Relaxed structures: ZnIn2GeO6

In ZnIn2GeO6, every In atom was replaced by Al or Ga. Each began in the structure of ZnIn2GeO6, and the atoms and the lattice relaxed within its symmetry.

ZnIn2GeO6 (P-6m2), unstable to distortion according to a learned potential, relaxed in LDA (CP2K):
{"group": "P-6m2", "cell": {"a": 3.375, "c": 11.839}, "sites": [["Ge", "1c", "1/3", "2/3", 0], ["In", "2g", 0, 0, 0.2581], ["O", "1a", 0, 0, 0], ["O", "1b", 0, 0, 0.5], ["O", "2h", "1/3", "2/3", 0.1492], ["O", "2i", "2/3", "1/3", 0.3194], ["Zn", "1f", "2/3", "1/3", 0.5]]}

ZnGa2GeO6 (P-6m2), unstable to distortion according to a learned potential, relaxed in LDA (CP2K):
{"group": "P-6m2", "cell": {"a": 3.17, "c": 12.037}, "sites": [["Ga", "2g", 0, 0, 0.2507], ["Ge", "1c", "1/3", "2/3", 0], ["O", "1a", 0, 0, 0], ["O", "1b", 0, 0, 0.5], ["O", "2h", "1/3", "2/3", 0.1489], ["O", "2i", "2/3", "1/3", 0.3057], ["Zn", "1f", "2/3", "1/3", 0.5]]}

ZnGa2GeO6 (P-6m2), held on the lattice of ZnIn2GeO6, relaxed in LDA (CP2K):
{"group": "P-6m2", "cell": {"a": 3.376, "c": 11.836}, "sites": [["Ga", "2g", 0, 0, 0.2542], ["Ge", "1c", "1/3", "2/3", 0], ["O", "1a", 0, 0, 0], ["O", "1b", 0, 0, 0.5], ["O", "2h", "1/3", "2/3", 0.1511], ["O", "2i", "2/3", "1/3", 0.3046], ["Zn", "1f", "2/3", "1/3", 0.5]]}
